Relaxed structures: Mg2HfO4

Films of Mg2HfO4 were cut with (010), (100) or (110) faces. Each has the bulk's composition, and bare surfaces. Indices refer to the conventional cell of the ordered crystal (C2/m). The in-plane lattice was held at the bulk's, and all atoms relaxed.

The (010) surface of Mg2HfO4 (C2/m), 8.2 Å film, relaxed in HSE06:
35
Lattice="10.7323 -0.0186 0 -0.9592 5.0426 0 0 0 19.5913" pbc="T T F"
O 6.691 1.759 6.338
O 3.082 3.265 6.338
Mg 8.929 1.896 6.531
Mg 0.844 3.128 6.531
O 0.21 1.365 6.595
O 9.563 3.659 6.595
Hf 4.887 2.512 6.698
Hf 0 0 8.037
Mg 6.865 0.652 8.074
O 8.763 0.754 8.115
O 4.553 1.211 8.135
O 5.22 3.813 8.135
O 1.01 4.27 8.115
Mg 2.908 4.372 8.074
O 0.264 1.31 9.796
O 6.726 1.668 9.796
Mg 8.93 1.846 9.796
Hf 4.887 2.512 9.796
Mg 0.843 3.178 9.796
O 3.047 3.356 9.796
O 9.509 3.714 9.796
Mg 6.865 0.652 11.518
O 8.763 0.754 11.476
O 4.553 1.211 11.456
O 5.22 3.813 11.456
O 1.01 4.27 11.476
Mg 2.908 4.372 11.518
Hf 0 0 11.554
Hf 4.887 2.512 12.893
O 0.21 1.365 12.997
O 9.563 3.659 12.997
Mg 8.929 1.896 13.06
Mg 0.844 3.128 13.06
O 6.691 1.759 13.253
O 3.082 3.265 13.253

The (010) surface of Mg2HfO4 (C2/m), 8.2 Å film, relaxed in PBEsol:
35
Lattice="10.7465 0 0 -0.9517 5.0409 0 0 0 19.5913" pbc="T T F"
O 6.707 1.783 6.338
O 3.088 3.258 6.338
Mg 8.941 1.908 6.532
Mg 0.854 3.132 6.532
O 0.215 1.361 6.597
O 9.58 3.679 6.597
Hf 4.897 2.52 6.711
Hf 0 0 8.042
Mg 6.869 0.669 8.074
O 8.773 0.756 8.118
O 4.571 1.215 8.143
O 5.224 3.826 8.143
O 1.021 4.285 8.118
Mg 2.925 4.372 8.074
O 0.266 1.306 9.796
O 6.746 1.699 9.796
Mg 8.946 1.863 9.796
Hf 4.897 2.52 9.796
Mg 0.849 3.178 9.796
O 3.049 3.342 9.796
O 9.529 3.735 9.796
O 4.571 1.215 11.448
O 5.224 3.826 11.448
Hf 0 0 11.55
Mg 6.869 0.669 11.517
O 8.773 0.756 11.474
O 1.021 4.285 11.474
Mg 2.925 4.372 11.517
Hf 4.897 2.52 12.881
O 0.215 1.361 12.994
O 9.58 3.679 12.994
Mg 8.941 1.908 13.059
Mg 0.854 3.132 13.059
O 6.707 1.783 13.253
O 3.088 3.258 13.253

The (010) surface of Mg2HfO4 (C2/m), 8.2 Å film, relaxed in r2SCAN:
35
Lattice="10.7268 -0.0254 0 -0.9619 5.0424 0 0 0 19.5913" pbc="T T F"
O 6.692 1.759 6.34
O 3.073 3.258 6.34
Mg 8.92 1.884 6.528
Mg 0.845 3.133 6.528
O 0.212 1.366 6.596
O 9.553 3.651 6.596
Hf 4.882 2.508 6.7
Hf 0 0 8.039
Mg 6.856 0.651 8.075
O 8.755 0.741 8.117
O 4.557 1.203 8.137
O 5.208 3.814 8.137
O 1.01 4.276 8.117
Mg 2.909 4.366 8.075
O 0.264 1.311 9.796
O 6.727 1.674 9.796
Mg 8.923 1.839 9.796
Hf 4.882 2.508 9.796
Mg 0.842 3.178 9.796
O 3.038 3.343 9.796
O 9.501 3.706 9.796
Mg 6.856 0.651 11.516
O 8.755 0.741 11.474
O 4.557 1.203 11.454
O 5.208 3.814 11.454
O 1.01 4.276 11.474
Mg 2.909 4.366 11.516
Hf 0 0 11.553
Hf 4.882 2.508 12.891
O 0.212 1.366 12.996
O 9.553 3.651 12.996
Mg 8.92 1.884 13.063
Mg 0.845 3.133 13.063
O 6.692 1.759 13.251
O 3.073 3.258 13.251

The (110) surface of Mg2HfO4 (C2/m), 12.6 Å film, relaxed in HSE06:
28
Lattice="5.133 0.0067 0 -1.5618 5.5207 0 0 0 25.2594" pbc="T T F"
O -0.628 5.247 6.656
Mg 0.928 4.311 6.895
O 1.056 2.519 7.413
Hf 0.148 0.849 7.988
O 2.176 4.966 8.231
Mg 2.277 3.007 8.901
O 3.884 2 9.355
O 1.146 0.778 9.712
Mg 2.91 0.012 9.935
O 1.221 3.549 10.492
Hf -0.036 1.986 11.05
O 3.976 0.33 11.572
Mg 2.241 3.927 12.153
O 3.929 2.99 12.464
O 1.21 1.918 12.795
Mg 2.898 0.981 13.106
O 1.163 4.578 13.687
Hf 0.042 2.915 14.209
O 3.919 1.36 14.767
Mg 2.229 4.897 15.324
O -1.139 4.124 15.548
O 1.255 2.909 15.904
Mg 2.862 1.902 16.358
O 1.402 5.463 17.029
Hf -0.142 4.053 17.271
O 4.083 2.389 17.846
Mg 4.211 0.597 18.365
O -0.928 5.176 18.604

The (110) surface of Mg2HfO4 (C2/m), 12.6 Å film, relaxed in PBEsol:
28
Lattice="5.13 0 0 -1.5681 5.5311 0 0 0 25.2594" pbc="T T F"
O -0.66 5.281 6.652
Mg 0.899 4.341 6.895
O 1.018 2.538 7.408
Hf 0.134 0.864 8
O 2.157 4.983 8.232
Mg 2.253 3.012 8.9
O 3.863 2.001 9.368
O 1.139 0.8 9.714
Mg 2.904 0.023 9.941
O 1.193 3.567 10.491
Hf -0.05 2.001 11.052
O 3.993 0.319 11.577
Mg 2.228 3.923 12.155
O 3.918 2.979 12.474
O 1.212 1.93 12.786
Mg 2.902 0.986 13.104
O 1.137 4.59 13.683
Hf 0.05 2.908 14.208
O 3.937 1.342 14.768
Mg 2.226 4.886 15.318
O -1.139 4.109 15.545
O 1.267 2.908 15.891
Mg 2.877 1.897 16.359
O 1.404 5.457 17.027
Hf -0.134 4.045 17.259
O 4.112 2.371 17.851
Mg 4.231 0.568 18.365
O -0.908 5.159 18.607

The (110) surface of Mg2HfO4 (C2/m), 12.6 Å film, relaxed in r2SCAN:
28
Lattice="5.1333 0.0093 0 -1.5591 5.5159 0 0 0 25.2594" pbc="T T F"
O -0.638 5.239 6.653
Mg 0.929 4.314 6.886
O 1.049 2.519 7.411
Hf 0.144 0.848 7.991
O 2.17 4.967 8.231
Mg 2.271 3.008 8.899
O 3.876 2.002 9.36
O 1.145 0.78 9.712
Mg 2.909 0.019 9.938
O 1.213 3.552 10.49
Hf -0.04 1.989 11.05
O 3.984 0.328 11.574
Mg 2.238 3.921 12.154
O 3.925 2.986 12.469
O 1.217 1.922 12.79
Mg 2.904 0.986 13.106
O 1.158 4.58 13.686
Hf 0.049 2.909 14.21
O 3.929 1.355 14.769
Mg 2.233 4.889 15.321
O -1.136 4.118 15.547
O 1.266 2.906 15.899
Mg 2.871 1.899 16.36
O 1.413 5.456 17.029
Hf -0.135 4.05 17.269
O 4.093 2.388 17.849
Mg 4.214 0.593 18.373
O -0.913 5.175 18.607
